Relaxed structures: Ba2MgBi2

In Ba2MgBi2, a fraction x of the Mg atoms was replaced by Cd. Every composition used one cell of 10 atoms with 2 of these sites, and the atoms and the lattice relaxed.

Ba4MgCdBi4 (Cm), relaxed in PBEsol:
{"group": "Cm", "cell": {"a": 18.443, "b": 4.975, "c": 8.434, "beta": 90.17}, "sites": [["Ba", "2a", 0.0312, 0, 0.9967], ["Ba", "2a", 0.2056, 0, 0.3299], ["Ba", "2a", 0.2934, 0.5, 0.828], ["Ba", "2a", 0.471, 0.5, 0.5011], ["Bi", "2a", 0.0649, 0.5, 0.288], ["Bi", "2a", 0.1705, 0, 0.7334], ["Bi", "2a", 0.3309, 0.5, 0.2323], ["Bi", "2a", 0.4341, 0, 0.7917], ["Cd", "2a", 0.0906, 0.5, 0.65], ["Mg", "2a", 0.4078, 0, 0.152]]}
